Relaxed structures: MgRh2PdB

In MgRh2PdB, one Pd atom in 6 was replaced by Li, Cu or Au. All runs used one cell of 30 atoms, in which the atoms and the lattice relaxed.

MgRh2PdB (P2/m), relaxed in r2SCAN:
{"group": "P2/m", "cell": {"a": 4.083, "b": 4.082, "c": 4.125, "beta": 90.02}, "sites": [["B", "1h", 0.5, 0.5, 0.5], ["Mg", "1a", 0, 0, 0], ["Pd", "1e", 0.5, 0.5, 0], ["Rh", "1f", 0, 0.5, 0.5], ["Rh", "1g", 0.5, 0, 0.5]]}

MgRh2PdB (P2/m), relaxed in PBEsol:
{"group": "P2/m", "cell": {"a": 4.067, "b": 4.066, "c": 4.104, "beta": 90.02}, "sites": [["B", "1h", 0.5, 0.5, 0.5], ["Mg", "1a", 0, 0, 0], ["Pd", "1e", 0.5, 0.5, 0], ["Rh", "1f", 0, 0.5, 0.5], ["Rh", "1g", 0.5, 0, 0.5]]}

Li substituting for Pd in MgRh2PdB (P2/m), 1 in 6, relaxed in r2SCAN:
{"group": "C2/m", "cell": {"a": 11.581, "b": 8.154, "c": 9.191, "beta": 108.92}, "sites": [["B", "4i", 0.0811, 0.5, 0.8372], ["B", "4i", 0.0837, 0, 0.8334], ["B", "4i", 0.249, 0.5, 0.5002], ["Li", "2b", 0, 0.5, 0], ["Mg", "4h", 0, 0.2486, 0.5], ["Mg", "8j", 0.1666, 0.2486, 0.1674], ["Pd", "2a", 0, 0, 0], ["Pd", "4i", 0.1684, 0.5, 0.6709], ["Pd", "4i", 0.1692, 0, 0.668], ["Rh", "4f", 0.25, 0.25, 0.5], ["Rh", "4i", 0.0809, 0.5, 0.334], ["Rh", "4i", 0.0833, 0, 0.3324], ["Rh", "4i", 0.2488, 0.5, 0.9996], ["Rh", "8j", 0.085, 0.2515, 0.8325]]}

Li substituting for Pd in MgRh2PdB (P2/m), 1 in 6, relaxed in PBEsol:
{"group": "C2/m", "cell": {"a": 11.531, "b": 8.12, "c": 9.15, "beta": 108.89}, "sites": [["B", "4i", 0.0812, 0.5, 0.8371], ["B", "4i", 0.0837, 0, 0.8334], ["B", "4i", 0.2491, 0.5, 0.5003], ["Li", "2b", 0, 0.5, 0], ["Mg", "4h", 0, 0.2486, 0.5], ["Mg", "8j", 0.1662, 0.2491, 0.1672], ["Pd", "2a", 0, 0, 0], ["Pd", "4i", 0.1683, 0.5, 0.6707], ["Pd", "4i", 0.169, 0, 0.6678], ["Rh", "4f", 0.25, 0.25, 0.5], ["Rh", "4i", 0.081, 0.5, 0.3343], ["Rh", "4i", 0.0833, 0, 0.3324], ["Rh", "4i", 0.2492, 0.5, 0.9991], ["Rh", "8j", 0.0851, 0.2514, 0.8324]]}

Cu substituting for Pd in MgRh2PdB (P2/m), 1 in 6, relaxed in r2SCAN:
{"group": "C2/m", "cell": {"a": 11.558, "b": 8.166, "c": 9.143, "beta": 108.55}, "sites": [["B", "4i", 0.0805, 0.5, 0.8394], ["B", "4i", 0.084, 0, 0.8328], ["B", "4i", 0.248, 0.5, 0.502], ["Cu", "2b", 0, 0.5, 0], ["Mg", "4h", 0, 0.2509, 0.5], ["Mg", "8j", 0.1693, 0.2482, 0.1669], ["Pd", "2a", 0, 0, 0], ["Pd", "4i", 0.1637, 0.5, 0.6691], ["Pd", "4i", 0.1643, 0, 0.663], ["Rh", "4f", 0.25, 0.25, 0.5], ["Rh", "4i", 0.0849, 0, 0.3309], ["Rh", "4i", 0.0854, 0.5, 0.3272], ["Rh", "4i", 0.2472, 0.5, 0.004], ["Rh", "8j", 0.0812, 0.2509, 0.8361]]}

Cu substituting for Pd in MgRh2PdB (P2/m), 1 in 6, relaxed in PBEsol:
{"group": "C2/m", "cell": {"a": 11.508, "b": 8.132, "c": 9.104, "beta": 108.53}, "sites": [["B", "4i", 0.0805, 0.5, 0.8392], ["B", "4i", 0.0839, 0, 0.8328], ["B", "4i", 0.2482, 0.5, 0.5019], ["Cu", "2b", 0, 0.5, 0], ["Mg", "4h", 0, 0.2508, 0.5], ["Mg", "8j", 0.1688, 0.2485, 0.1669], ["Pd", "2a", 0, 0, 0], ["Pd", "4i", 0.1642, 0.5, 0.6693], ["Pd", "4i", 0.1649, 0, 0.6637], ["Rh", "4f", 0.25, 0.25, 0.5], ["Rh", "4i", 0.0846, 0, 0.3313], ["Rh", "4i", 0.0849, 0.5, 0.3284], ["Rh", "4i", 0.2477, 0.5, 0.0031], ["Rh", "8j", 0.0816, 0.2508, 0.8357]]}

Au substituting for Pd in MgRh2PdB (P2/m), 1 in 6, relaxed in r2SCAN:
{"group": "C2/m", "cell": {"a": 11.63, "b": 8.172, "c": 9.241, "beta": 109.11}, "sites": [["Au", "2b", 0, 0.5, 0], ["B", "4i", 0.0832, 0, 0.8335], ["B", "4i", 0.086, 0.5, 0.8284], ["B", "4i", 0.2491, 0, 0.5015], ["Mg", "4h", 0, 0.2495, 0.5], ["Mg", "8j", 0.1704, 0.2455, 0.1691], ["Pd", "2a", 0, 0, 0], ["Pd", "4i", 0.1646, 0.5, 0.6619], ["Pd", "4i", 0.1652, 0, 0.6661], ["Rh", "4f", 0.25, 0.25, 0.5], ["Rh", "4i", 0.0839, 0, 0.3326], ["Rh", "4i", 0.085, 0.5, 0.3304], ["Rh", "4i", 0.2496, 0.5, 0.001], ["Rh", "8j", 0.0821, 0.2499, 0.8339]]}

Au substituting for Pd in MgRh2PdB (P2/m), 1 in 6, relaxed in PBEsol:
{"group": "C2/m", "cell": {"a": 11.58, "b": 8.139, "c": 9.196, "beta": 109.06}, "sites": [["Au", "2b", 0, 0.5, 0], ["B", "4i", 0.0831, 0, 0.8335], ["B", "4i", 0.0858, 0.5, 0.8286], ["B", "4i", 0.2491, 0, 0.5015], ["Mg", "4h", 0, 0.2496, 0.5], ["Mg", "8j", 0.17, 0.2458, 0.1691], ["Pd", "2a", 0, 0, 0], ["Pd", "4i", 0.1651, 0.5, 0.6624], ["Pd", "4i", 0.1656, 0, 0.6665], ["Rh", "4f", 0.25, 0.25, 0.5], ["Rh", "4i", 0.0836, 0, 0.333], ["Rh", "4i", 0.0846, 0.5, 0.3312], ["Rh", "4i", 0.2498, 0.5, 0.0007], ["Rh", "8j", 0.0823, 0.2499, 0.8337]]}
